Relaxed structures: Ru4NiAl5

In Ru4NiAl5, one Ni atom in 4 was replaced by Fe or Cu. All runs used one cell of 40 atoms, in which the atoms and the lattice relaxed.

Ru4NiAl5 (P4/mmm), relaxed in r2SCAN:
{"group": "P4/mmm", "cell": {"a": 2.98, "c": 14.638}, "sites": [["Al", "1d", 0.5, 0.5, 0.5], ["Al", "2h", 0.5, 0.5, 0.0974], ["Al", "2h", 0.5, 0.5, 0.2964], ["Ni", "1a", 0, 0, 0], ["Ru", "2g", 0, 0, 0.1932], ["Ru", "2g", 0, 0, 0.3982]]}

Ru4NiAl5 (P4/mmm), relaxed in PBEsol:
{"group": "P4/mmm", "cell": {"a": 2.973, "c": 14.617}, "sites": [["Al", "1d", 0.5, 0.5, 0.5], ["Al", "2h", 0.5, 0.5, 0.0972], ["Al", "2h", 0.5, 0.5, 0.2965], ["Ni", "1a", 0, 0, 0], ["Ru", "2g", 0, 0, 0.1934], ["Ru", "2g", 0, 0, 0.3983]]}

Fe substituting for Ni in Ru4NiAl5 (P4/mmm), 1 in 4, spin-polarized, relaxed in r2SCAN:
{"group": "I4/mmm", "cell": {"a": 5.984, "c": 29.157}, "sites": [["Al", "8f", 0.25, 0.25, 0.25], ["Al", "16m", 0.2439, 0.2439, 0.451], ["Al", "16m", 0.2483, 0.2483, 0.1481], ["Fe", "2a", 0, 0, 0], ["Ni", "2b", 0, 0, 0.5], ["Ni", "4c", 0, 0.5, 0], ["Ru", "4e", 0, 0, 0.0934], ["Ru", "4e", 0, 0, 0.1988], ["Ru", "4e", 0, 0, 0.301], ["Ru", "4e", 0, 0, 0.4024], ["Ru", "8g", 0, 0.5, 0.0967], ["Ru", "8g", 0, 0.5, 0.199]]}

Fe substituting for Ni in Ru4NiAl5 (P4/mmm), 1 in 4, spin-polarized, relaxed in PBEsol:
{"group": "I4/mmm", "cell": {"a": 5.937, "c": 29.304}, "sites": [["Al", "8f", 0.25, 0.25, 0.25], ["Al", "16m", 0.2488, 0.2488, 0.0483], ["Al", "16m", 0.2493, 0.2493, 0.3517], ["Fe", "2a", 0, 0, 0], ["Ni", "2b", 0, 0, 0.5], ["Ni", "4c", 0, 0.5, 0], ["Ru", "4e", 0, 0, 0.0972], ["Ru", "4e", 0, 0, 0.1991], ["Ru", "4e", 0, 0, 0.3007], ["Ru", "4e", 0, 0, 0.4039], ["Ru", "8g", 0, 0.5, 0.0971], ["Ru", "8g", 0, 0.5, 0.1992]]}

Cu substituting for Ni in Ru4NiAl5 (P4/mmm), 1 in 4, relaxed in r2SCAN:
{"group": "I4/mmm", "cell": {"a": 5.977, "c": 29.229}, "sites": [["Al", "8f", 0.25, 0.25, 0.25], ["Al", "16m", 0.2455, 0.2455, 0.4505], ["Al", "16m", 0.2486, 0.2486, 0.1483], ["Cu", "2a", 0, 0, 0], ["Ni", "2b", 0, 0, 0.5], ["Ni", "4c", 0, 0.5, 0], ["Ru", "4e", 0, 0, 0.0953], ["Ru", "4e", 0, 0, 0.1991], ["Ru", "4e", 0, 0, 0.3009], ["Ru", "4e", 0, 0, 0.4022], ["Ru", "8g", 0, 0.5, 0.0966], ["Ru", "8g", 0, 0.5, 0.1991]]}

Cu substituting for Ni in Ru4NiAl5 (P4/mmm), 1 in 4, relaxed in PBEsol:
{"group": "I4/mmm", "cell": {"a": 5.963, "c": 29.191}, "sites": [["Al", "8f", 0.25, 0.25, 0.25], ["Al", "16m", 0.2457, 0.2457, 0.4507], ["Al", "16m", 0.2486, 0.2486, 0.1484], ["Cu", "2a", 0, 0, 0], ["Ni", "2b", 0, 0, 0.5], ["Ni", "4c", 0, 0.5, 0], ["Ru", "4e", 0, 0, 0.0955], ["Ru", "4e", 0, 0, 0.1992], ["Ru", "4e", 0, 0, 0.3009], ["Ru", "4e", 0, 0, 0.4021], ["Ru", "8g", 0, 0.5, 0.0967], ["Ru", "8g", 0, 0.5, 0.1992]]}
